Relaxed structures: MgHfFe4

One point defect at a time was put into MgHfFe4: Hf-on-Mg antisite; Hf vacancy; Fe-on-Hf antisite. The perfect cell has 24 atoms. Its lattice was held, and the atoms relaxed.

MgHfFe4 (F-43m), spin-polarized, relaxed in PBEsol (GPAW):
{"group": "F-43m", "cell": {"a": 6.81}, "sites": [["Fe", "16e", 0.1257, 0.1257, 0.6257], ["Hf", "4c", 0.25, 0.25, 0.25], ["Mg", "4a", 0, 0, 0]]}

A neutral Hf-on-Mg antisite in MgHfFe4 (F-43m), 24-atom cell, spin-polarized, relaxed in PBEsol (GPAW):
{"group": "P-43m", "cell": {"a": 6.81}, "sites": [["Fe", "4e", 0.374, 0.374, 0.626], ["Fe", "12i", 0.125, 0.125, 0.6256], ["Hf", "1a", 0, 0, 0], ["Hf", "4e", 0.2541, 0.2541, 0.2541], ["Mg", "3c", 0, 0.5, 0.5]]}

A neutral Hf-on-Mg antisite in MgHfFe4 (F-43m), 24-atom cell, spin-polarized, relaxed in r2SCAN (VASP) (doubtful):
{"group": "P-43m", "cell": {"a": 6.972}, "sites": [["Fe", "4e", 0.3767, 0.3767, 0.6233], ["Fe", "12i", 0.1242, 0.1242, 0.6268], ["Hf", "1a", 0, 0, 0], ["Hf", "4e", 0.2532, 0.2532, 0.2532], ["Mg", "3c", 0, 0.5, 0.5]]}

A neutral Hf vacancy in MgHfFe4 (F-43m), 24-atom cell, spin-polarized, relaxed in PBEsol (GPAW):
{"group": "P-43m", "cell": {"a": 6.81}, "sites": [["Fe", "4e", 0.1239, 0.1239, 0.8761], ["Fe", "12i", 0.1214, 0.3727, 0.6273], ["Hf", "3d", 0, 0, 0.5], ["Mg", "4e", 0.2654, 0.2654, 0.2654]]}

A neutral Hf vacancy in MgHfFe4 (F-43m), 24-atom cell, spin-polarized, relaxed in r2SCAN (VASP) (doubtful):
{"group": "P-43m", "cell": {"a": 6.972}, "sites": [["Fe", "4e", 0.1264, 0.1264, 0.8736], ["Fe", "12i", 0.1191, 0.373, 0.627], ["Hf", "3d", 0, 0, 0.5], ["Mg", "4e", 0.258, 0.258, 0.258]]}

A neutral Fe-on-Hf antisite in MgHfFe4 (F-43m), 24-atom cell, spin-polarized, relaxed in PBEsol (GPAW):
{"group": "P-43m", "cell": {"a": 6.81}, "sites": [["Fe", "1b", 0.5, 0.5, 0.5], ["Fe", "4e", 0.1247, 0.1247, 0.8753], ["Fe", "12i", 0.1269, 0.3766, 0.6234], ["Hf", "3d", 0, 0, 0.5], ["Mg", "4e", 0.2575, 0.2575, 0.2575]]}

A neutral Fe-on-Hf antisite in MgHfFe4 (F-43m), 24-atom cell, spin-polarized, relaxed in r2SCAN (VASP) (doubtful):
{"group": "P-43m", "cell": {"a": 6.972}, "sites": [["Fe", "1b", 0.5, 0.5, 0.5], ["Fe", "4e", 0.1267, 0.1267, 0.8733], ["Fe", "12i", 0.1287, 0.3752, 0.6248], ["Hf", "3d", 0, 0, 0.5], ["Mg", "4e", 0.2575, 0.2575, 0.2575]]}
